Relaxed structures: Sc3Pt2

In Sc3Pt2, every Pt atom was replaced by Rh or Ag. Each began in the structure of Sc3Pt2, and the atoms and the lattice relaxed within its symmetry.

Sc3Pt2 (P-3m1), relaxed in mBEEF (VASP):
{"group": "P-3m1", "cell": {"a": 4.571, "c": 5.601}, "sites": [["Pt", "2d", "1/3", "2/3", 0.835], ["Sc", "1a", 0, 0, 0], ["Sc", "2d", "1/3", "2/3", 0.3408]]}

Sc3Rh2 (P-3m1), relaxed in mBEEF (VASP):
{"group": "P-3m1", "cell": {"a": 4.499, "c": 5.591}, "sites": [["Rh", "2d", "1/3", "2/3", 0.8388], ["Sc", "1a", 0, 0, 0], ["Sc", "2d", "1/3", "2/3", 0.34]]}

Sc3Ag2 (P-3m1), relaxed in PBEsol (our DFT code):
{"group": "P-3m1", "cell": {"a": 4.686, "c": 5.751}, "sites": [["Ag", "2d", "1/3", "2/3", 0.8503], ["Sc", "1a", 0, 0, 0], ["Sc", "2d", "1/3", "2/3", 0.3489]]}

Sc3Ag2 (P-3m1), relaxed in mBEEF (VASP):
{"group": "P-3m1", "cell": {"a": 4.746, "c": 5.825}, "sites": [["Ag", "2d", "1/3", "2/3", 0.8508], ["Sc", "1a", 0, 0, 0], ["Sc", "2d", "1/3", "2/3", 0.3493]]}

Sc3Rh2 (P-3m1), held on the lattice of Sc3Pt2, relaxed in r2SCAN (our DFT code):
{"group": "P-3m1", "cell": {"a": 4.56, "c": 5.634}, "sites": [["Rh", "2d", "1/3", "2/3", 0.8383], ["Sc", "1a", 0, 0, 0], ["Sc", "2d", "1/3", "2/3", 0.3358]]}

Sc3Rh2 (P-3m1), held on the lattice of Sc3Pt2, relaxed in PBEsol (our DFT code):
{"group": "P-3m1", "cell": {"a": 4.528, "c": 5.587}, "sites": [["Rh", "2d", "1/3", "2/3", 0.8399], ["Sc", "1a", 0, 0, 0], ["Sc", "2d", "1/3", "2/3", 0.3361]]}

Sc3Rh2 (P-3m1), held on the lattice of Sc3Pt2, relaxed in mBEEF (VASP):
{"group": "P-3m1", "cell": {"a": 4.571, "c": 5.6}, "sites": [["Rh", "2d", "1/3", "2/3", 0.8397], ["Sc", "1a", 0, 0, 0], ["Sc", "2d", "1/3", "2/3", 0.3388]]}
